Relaxed structures: Pt4Ni3Al2

In Pt4Ni3Al2, one Pt atom in 16 (next to 4 Al, 4 Ni and 4 Pt) was replaced by Co, Pd or Au. All runs used one cell of 36 atoms, in which the atoms and the lattice relaxed.

Pt4Ni3Al2 (C2/m), relaxed in r2SCAN+rVV10:
{"group": "C2/m", "cell": {"a": 8.04, "b": 3.842, "c": 7.877, "beta": 103.96}, "sites": [["Al", "4i", 0.1727, 0.5, 0.2252], ["Ni", "2a", 0, 0, 0], ["Ni", "4i", 0.1596, 0.5, 0.5411], ["Pt", "4i", 0.0112, 0, 0.3332], ["Pt", "4i", 0.1658, 0.5, 0.8871]]}

Pt4Ni3Al2 (C2/m), relaxed in HSE06:
{"group": "C2/m", "cell": {"a": 8.041, "b": 3.871, "c": 7.853, "beta": 103.96}, "sites": [["Al", "4i", 0.1749, 0.5, 0.227], ["Ni", "2a", 0, 0, 0], ["Ni", "4i", 0.1575, 0.5, 0.5411], ["Pt", "4i", 0.0128, 0, 0.3321], ["Pt", "4i", 0.1653, 0.5, 0.887]]}

Co substituting for Pt (next to 4 Al, 4 Ni and 4 Pt) in Pt4Ni3Al2 (C2/m), 1 in 16, spin-polarized, relaxed in r2SCAN:
36
Lattice="0 -7.6777 0 8.0529 0 -0.0167 -1.8669 3.8389 7.685" pbc="T T T"
Ni 4.006 -5.914 0.008
Ni 4.006 -1.763 0.008
Ni 0.091 0 0.08
Pt 6.514 -5.757 0.845
Pt 2.566 -3.839 0.811
Pt 6.514 -1.92 0.845
Co 2.483 0 0.834
Al 0.978 -5.723 1.726
Al 4.989 -3.839 1.749
Al 0.978 -1.955 1.726
Al 4.997 0 1.707
Pt 3.441 -5.807 2.522
Pt 3.441 -1.871 2.522
Pt -0.559 -3.839 2.579
Pt -0.525 0 2.561
Ni 5.874 -5.761 3.498
Ni 1.878 -3.839 3.507
Ni 5.874 -1.916 3.498
Ni 1.869 0 3.465
Ni 4.312 -3.839 4.134
Ni 0.283 -1.927 4.169
Ni 4.306 0 4.15
Ni 0.283 1.927 4.169
Pt 6.694 -3.839 5.148
Pt 2.702 -1.918 5.119
Pt 6.729 0 5.101
Pt 2.702 1.918 5.119
Al 1.199 -3.839 5.944
Al 5.213 -1.868 5.943
Al 1.176 0 5.916
Al 5.213 1.868 5.943
Pt 3.801 -3.839 6.764
Pt -0.31 -1.94 6.848
Pt -0.31 1.94 6.848
Pt 3.615 0 6.868
Ni -1.862 0 7.684

Co substituting for Pt (next to 4 Al, 4 Ni and 4 Pt) in Pt4Ni3Al2 (C2/m), 1 in 16, spin-polarized, relaxed in PBEsol:
36
Lattice="0 -7.6175 0 8.0722 0 -0.0787 -1.9306 3.8087 7.627" pbc="T T T"
Ni 4.024 -5.848 -0.031
Ni 0.016 -3.809 0.007
Ni 4.024 -1.769 -0.031
Ni 0.08 0 0.083
Pt 6.522 -5.712 0.791
Pt 2.555 -3.809 0.797
Pt 6.522 -1.905 0.791
Co 2.475 0 0.813
Al 4.993 0 1.643
Al 0.96 -5.702 1.71
Al 4.985 -3.809 1.693
Al 0.96 -1.916 1.71
Pt 3.432 -5.775 2.469
Pt 3.432 -1.842 2.469
Pt -0.574 -3.809 2.564
Pt -0.568 0 2.56
Ni 5.872 -5.716 3.411
Ni 1.867 -3.809 3.434
Ni 5.872 -1.902 3.411
Ni 1.851 0 3.404
Ni 4.27 -3.809 4.056
Ni 0.233 -1.913 4.144
Ni 4.278 0 4.094
Ni 0.233 1.913 4.144
Pt 6.662 -3.809 5.034
Pt 2.667 -1.902 5.031
Pt 6.711 0 5.01
Pt 2.667 1.902 5.031
Al 5.193 -1.857 5.849
Al 5.193 1.857 5.849
Al 1.163 -3.809 5.873
Al 1.134 0 5.857
Pt 3.75 -3.809 6.665
Pt -0.351 -1.943 6.8
Pt 3.588 0 6.759
Pt -0.351 1.943 6.8

Co substituting for Pt (next to 4 Al, 4 Ni and 4 Pt) in Pt4Ni3Al2 (C2/m), 1 in 16, spin-polarized, relaxed in r2SCAN+rVV10:
36
Lattice="0 -7.6546 0 8.0257 0 -0.0153 -1.8593 3.8273 7.6593" pbc="T T T"
Ni 3.992 -5.897 0.008
Ni 0.006 -3.827 0
Ni 3.992 -1.758 0.008
Ni 0.09 0 0.078
Pt 6.493 -5.741 0.843
Pt 2.56 -3.827 0.807
Pt 6.493 -1.914 0.843
Co 2.468 0 0.837
Al 0.976 -5.707 1.721
Al 4.974 -3.827 1.747
Al 0.976 -1.947 1.721
Al 4.98 0 1.704
Pt 3.431 -5.789 2.516
Pt 3.431 -1.866 2.516
Pt -0.557 -3.827 2.571
Pt -0.525 0 2.553
Ni 5.856 -5.745 3.487
Ni 1.873 -3.827 3.492
Ni 5.856 -1.91 3.487
Ni 1.865 0 3.451
Ni 4.296 -3.827 4.122
Ni 4.292 0 4.141
Ni 0.282 -1.922 4.157
Ni 0.282 1.922 4.157
Pt 6.671 -3.827 5.131
Pt 2.694 -1.913 5.102
Pt 6.709 0 5.084
Pt 2.694 1.913 5.102
Al 1.195 -3.827 5.924
Al 5.197 -1.86 5.923
Al 1.173 0 5.894
Al 5.197 1.86 5.923
Pt 3.789 -3.827 6.743
Pt -0.307 -1.934 6.825
Pt 3.602 0 6.847
Pt -0.307 1.934 6.825

Co substituting for Pt (next to 4 Al, 4 Ni and 4 Pt) in Pt4Ni3Al2 (C2/m), 1 in 16, spin-polarized, relaxed in HSE06 (doubtful):
36
Lattice="0 -8.0484 0 7.6585 0 0.411 -1.3669 4.0242 7.8565" pbc="T T T"
Ni 0.083 0 0.04
Ni 3.793 -6.152 0.227
Ni 3.793 -1.897 0.227
Pt 2.428 -4.024 0.956
Co 2.376 0 1.029
Pt 6.199 -6.055 1.218
Pt 6.199 -1.993 1.218
Al 0.975 -6.012 1.768
Al 0.975 -2.036 1.768
Al 4.818 -4.024 2.014
Al 4.826 0 2.051
Pt -0.419 -4.024 2.558
Pt -0.341 0 2.555
Pt 3.382 -6.035 2.755
Pt 3.382 -2.013 2.755
Ni 1.987 0 3.721
Ni 1.948 -4.024 3.791
Ni 5.792 -6.05 3.974
Ni 5.792 -1.998 3.974
Ni 0.512 -2.016 4.283
Ni 0.512 2.016 4.283
Ni 4.351 -4.024 4.496
Ni 4.327 0 4.511
Pt 2.885 -2.024 5.51
Pt 2.885 2.024 5.51
Pt 6.677 -4.024 5.732
Pt 6.674 0 5.676
Al 1.462 0 6.189
Al 1.483 -4.024 6.281
Al 5.309 -1.966 6.492
Al 5.309 1.966 6.492
Pt 0.094 -2.013 7.05
Pt 0.094 2.013 7.05
Pt 3.96 -4.024 7.246
Pt 3.821 0 7.309
Ni 6.273 0 8.248

Pd substituting for Pt (next to 4 Al, 4 Ni and 4 Pt) in Pt4Ni3Al2 (C2/m), 1 in 16, relaxed in r2SCAN:
36
Lattice="0 -7.7189 0 8.0416 0 -0.0084 -1.8564 3.8594 7.6744" pbc="T T T"
Ni 4.014 -5.789 0.002
Ni 4.014 -1.93 0.002
Pt 6.498 -5.788 0.857
Pt 2.485 -3.859 0.861
Pt 6.498 -1.931 0.857
Pd 2.466 0 0.877
Al 0.976 -5.782 1.719
Al 4.994 -3.859 1.725
Al 0.976 -1.937 1.719
Al 4.994 0 1.73
Pt -0.5 0 2.542
Pt 3.493 -5.788 2.554
Pt -0.525 -3.859 2.554
Pt 3.493 -1.931 2.554
Ni 5.909 -5.793 3.513
Ni 1.89 -3.859 3.522
Ni 5.909 -1.926 3.513
Ni 1.89 0 3.532
Ni 0.279 -1.93 4.146
Ni 4.295 0 4.138
Ni 0.279 1.93 4.146
Ni 4.306 -3.859 4.158
Pt 6.715 -3.859 5.11
Pt 2.69 -1.929 5.118
Pt 6.708 0 5.1
Pt 2.69 1.929 5.118
Al 1.19 -3.859 5.946
Al 5.21 -1.934 5.938
Al 1.19 0 5.948
Al 5.21 1.934 5.938
Pt 3.682 -3.859 6.818
Pt -0.312 -1.933 6.805
Pt 3.713 0 6.799
Pt -0.312 1.933 6.805
Ni 6.18 -3.859 7.653
Ni -1.852 0 7.67

Pd substituting for Pt (next to 4 Al, 4 Ni and 4 Pt) in Pt4Ni3Al2 (C2/m), 1 in 16, relaxed in PBEsol:
36
Lattice="0 -7.6671 0 8.0585 0 -0.0484 -1.8985 3.8335 7.6426" pbc="T T T"
Ni 4.025 -5.747 -0.019
Ni 4.025 -1.92 -0.019
Pt 6.507 -5.749 0.821
Pt 2.482 -3.834 0.846
Pt 6.507 -1.918 0.821
Pd 2.47 0 0.857
Al 0.965 -5.748 1.707
Al 4.99 -3.834 1.691
Al 0.965 -1.919 1.707
Al 4.986 0 1.693
Pt 3.479 -5.749 2.528
Pt -0.546 -3.834 2.548
Pt 3.479 -1.918 2.528
Pt -0.529 0 2.539
Ni 5.902 -5.754 3.455
Ni 1.873 -3.834 3.484
Ni 5.902 -1.913 3.455
Ni 1.873 0 3.492
Ni 4.295 -3.834 4.122
Ni 0.261 -1.917 4.134
Ni 4.286 0 4.106
Ni 0.261 1.917 4.134
Pt 6.712 -3.834 5.043
Pt 6.706 0 5.036
Pt 2.678 -1.916 5.071
Pt 2.678 1.916 5.071
Al 1.169 -3.834 5.91
Al 5.198 -1.921 5.879
Al 1.169 0 5.909
Al 5.198 1.921 5.879
Pt 3.689 0 6.743
Pt 3.66 -3.834 6.76
Pt -0.346 -1.92 6.771
Pt -0.346 1.92 6.771
Ni 6.155 -3.834 7.583
Ni -1.894 0 7.639

Pd substituting for Pt (next to 4 Al, 4 Ni and 4 Pt) in Pt4Ni3Al2 (C2/m), 1 in 16, relaxed in r2SCAN+rVV10:
36
Lattice="0 -7.6926 0 8.0206 0 -0.012 -1.855 3.8463 7.649" pbc="T T T"
Ni 4.004 -5.769 0
Ni 4.004 -1.923 0
Pt 6.482 -5.768 0.851
Pt 2.479 -3.846 0.856
Pt 6.482 -1.924 0.851
Pd 2.461 0 0.871
Al 0.973 -5.763 1.715
Al 4.98 -3.846 1.719
Al 0.973 -1.929 1.715
Al 4.98 0 1.723
Pt 3.481 -5.769 2.544
Pt -0.526 -3.846 2.546
Pt 3.481 -1.924 2.544
Pt -0.503 0 2.535
Ni 5.892 -5.773 3.496
Ni 1.882 -3.846 3.507
Ni 5.892 -1.919 3.496
Ni 1.883 0 3.515
Ni 4.293 -3.846 4.144
Ni 0.277 -1.923 4.135
Ni 4.282 0 4.125
Ni 0.277 1.923 4.135
Pt 6.696 -3.846 5.088
Pt 2.682 -1.923 5.099
Pt 6.69 0 5.079
Pt 2.682 1.923 5.099
Al 1.184 -3.846 5.924
Al 5.194 -1.927 5.914
Al 1.184 0 5.925
Al 5.194 1.927 5.914
Pt 3.67 -3.846 6.792
Pt -0.315 -1.927 6.783
Pt 3.699 0 6.775
Pt -0.315 1.927 6.783
Ni 6.161 -3.846 7.625
Ni -1.851 0 7.645

Pd substituting for Pt (next to 4 Al, 4 Ni and 4 Pt) in Pt4Ni3Al2 (C2/m), 1 in 16, relaxed in HSE06:
36
Lattice="0 -7.7555 0 8.0144 0 -0.003 -1.8451 3.8777 7.6293" pbc="T T T"
Ni 4.001 -5.814 0.009
Ni 4.001 -1.942 0.009
Pt 6.482 -5.813 0.854
Pt 2.48 -3.878 0.867
Pt 6.482 -1.942 0.854
Pd 2.463 0 0.874
Al 0.989 -5.811 1.721
Al 4.993 -3.878 1.736
Al 0.989 -1.944 1.721
Al 4.991 0 1.737
Pt 3.499 -5.812 2.541
Pt -0.501 -3.878 2.532
Pt 3.499 -1.944 2.541
Pt -0.481 0 2.517
Ni 5.914 -5.821 3.487
Ni 1.91 -3.878 3.505
Ni 5.914 -1.934 3.487
Ni 1.904 0 3.511
Ni 0.259 -1.941 4.124
Ni 4.26 0 4.118
Ni 0.259 1.941 4.124
Ni 4.278 -3.878 4.151
Pt 6.679 -3.878 5.091
Pt 2.664 -1.934 5.1
Pt 6.668 0 5.075
Pt 2.664 1.934 5.1
Al 1.176 -3.878 5.902
Al 5.182 -1.945 5.889
Al 1.174 0 5.905
Al 5.182 1.945 5.889
Pt 3.664 -3.878 6.782
Pt -0.31 -1.938 6.763
Pt 3.705 0 6.76
Pt -0.31 1.938 6.763
Ni 6.164 -3.878 7.609
Ni -1.838 0 7.623

Au substituting for Pt (next to 4 Al, 4 Ni and 4 Pt) in Pt4Ni3Al2 (C2/m), 1 in 16, relaxed in r2SCAN:
36
Lattice="0 -7.7196 0 8.0704 0 -0.0197 -1.8739 3.8598 7.6907" pbc="T T T"
Ni 0.007 -3.86 0.005
Pt 6.52 -5.789 0.849
Pt 6.52 -1.931 0.849
Pt 2.499 -3.86 0.855
Au 2.48 0 0.869
Al 0.952 -5.737 1.736
Al 5.004 -3.86 1.713
Al 0.952 -1.982 1.736
Al 5.057 0 1.758
Pt 3.511 -5.785 2.557
Pt -0.562 -3.86 2.577
Pt 3.511 -1.935 2.557
Pt -0.493 0 2.553
Ni 5.929 -5.799 3.514
Ni 1.893 -3.86 3.503
Ni 5.929 -1.921 3.514
Ni 1.889 0 3.551
Ni 4.303 0 4.146
Ni 4.312 -3.86 4.157
Ni 0.274 -1.931 4.158
Ni 0.274 1.931 4.158
Pt 6.719 -3.86 5.117
Pt 2.696 -1.929 5.121
Pt 6.718 0 5.1
Pt 2.696 1.929 5.121
Al 1.183 -3.86 5.887
Al 5.219 -1.938 5.943
Al 5.219 1.938 5.943
Al 1.191 0 5.958
Pt 3.677 -3.86 6.83
Pt -0.324 -1.925 6.809
Pt 3.728 0 6.801
Pt -0.324 1.925 6.809
Ni 6.182 -3.86 7.661
Ni 2.163 -1.918 7.678
Ni 2.163 1.918 7.678

Au substituting for Pt (next to 4 Al, 4 Ni and 4 Pt) in Pt4Ni3Al2 (C2/m), 1 in 16, relaxed in PBEsol:
36
Lattice="0 -7.6733 0 8.0805 0 -0.0537 -1.9087 3.8366 7.6573" pbc="T T T"
Ni 0.006 -3.837 0.005
Pt 6.524 -5.754 0.817
Pt 2.495 -3.837 0.842
Pt 6.524 -1.919 0.817
Au 2.482 0 0.851
Al 0.943 -5.709 1.724
Al 4.998 -3.837 1.685
Al 0.943 -1.965 1.724
Al 5.045 0 1.726
Pt 3.496 -5.75 2.534
Pt 3.496 -1.923 2.534
Pt -0.517 0 2.548
Pt -0.577 -3.837 2.568
Ni 5.919 -5.763 3.461
Ni 1.878 -3.837 3.47
Ni 5.919 -1.91 3.461
Ni 1.874 0 3.513
Ni 4.3 -3.837 4.125
Ni 0.258 -1.918 4.144
Ni 4.294 0 4.115
Ni 0.258 1.918 4.144
Pt 6.715 0 5.04
Pt 6.715 -3.837 5.055
Pt 2.685 -1.918 5.077
Pt 2.685 1.918 5.077
Al 1.165 -3.837 5.854
Al 5.206 -1.927 5.887
Al 1.173 0 5.92
Al 5.206 1.927 5.887
Pt 3.705 0 6.748
Pt 3.655 -3.837 6.775
Pt -0.354 -1.914 6.773
Pt -0.354 1.914 6.773
Ni 6.157 -3.837 7.595
Ni 2.135 -1.904 7.627
Ni 2.135 1.904 7.627

Au substituting for Pt (next to 4 Al, 4 Ni and 4 Pt) in Pt4Ni3Al2 (C2/m), 1 in 16, relaxed in r2SCAN+rVV10:
36
Lattice="0 -7.6941 0 8.0483 0 -0.0229 -1.8718 3.847 7.6644" pbc="T T T"
Ni 0.006 -3.847 0.005
Pt 6.503 -5.77 0.843
Pt 6.503 -1.924 0.843
Pt 2.492 -3.847 0.85
Au 2.474 0 0.863
Al 0.95 -5.721 1.731
Al 4.99 -3.847 1.707
Al 0.95 -1.974 1.731
Al 5.04 0 1.75
Pt 3.498 -5.766 2.547
Pt 3.498 -1.928 2.547
Pt -0.496 0 2.545
Pt -0.561 -3.847 2.568
Ni 5.911 -5.779 3.497
Ni 1.886 -3.847 3.489
Ni 5.911 -1.915 3.497
Ni 1.882 0 3.534
Ni 4.298 -3.847 4.142
Ni 0.272 -1.924 4.146
Ni 4.291 0 4.132
Ni 0.272 1.924 4.146
Pt 6.701 -3.847 5.096
Pt 2.688 -1.923 5.101
Pt 6.7 0 5.079
Pt 2.688 1.923 5.101
Al 1.178 -3.847 5.867
Al 5.202 -1.932 5.918
Al 1.185 0 5.934
Al 5.202 1.932 5.918
Pt 3.665 -3.847 6.804
Pt -0.327 -1.919 6.786
Pt 3.714 0 6.777
Pt -0.327 1.919 6.786
Ni 6.162 -3.847 7.632
Ni 2.155 -1.913 7.65
Ni 2.155 1.913 7.65

Au substituting for Pt (next to 4 Al, 4 Ni and 4 Pt) in Pt4Ni3Al2 (C2/m), 1 in 16, relaxed in HSE06:
36
Lattice="0 -7.7547 0 8.0441 0 -0.0086 -1.8572 3.8773 7.6451" pbc="T T T"
Ni 4.023 -5.809 -0.005
Ni 0.011 -3.877 0.006
Ni 4.023 -1.946 -0.005
Pt 6.507 -5.813 0.851
Pt 2.505 -3.877 0.857
Pt 6.507 -1.942 0.851
Au 2.474 0 0.865
Al 0.964 -5.755 1.745
Al 5.001 -3.877 1.732
Al 0.964 -1.999 1.745
Al 5.064 0 1.773
Pt 3.515 -5.816 2.542
Pt 3.515 -1.939 2.542
Pt -0.471 0 2.529
Pt -0.543 -3.877 2.558
Ni 5.932 -5.825 3.494
Ni 1.913 -3.877 3.481
Ni 5.932 -1.929 3.494
Ni 1.901 0 3.531
Ni 4.288 -3.877 4.149
Ni 0.261 -1.941 4.138
Ni 4.279 0 4.13
Ni 0.261 1.941 4.138
Pt 6.686 -3.877 5.105
Pt 2.678 -1.934 5.103
Pt 6.689 0 5.084
Pt 2.678 1.934 5.103
Al 1.173 -3.877 5.829
Al 5.195 -1.946 5.899
Al 1.178 0 5.913
Al 5.195 1.946 5.899
Pt 3.665 -3.877 6.794
Pt -0.32 -1.934 6.773
Pt 3.722 0 6.771
Pt -0.32 1.934 6.773
Ni 6.172 -3.877 7.625
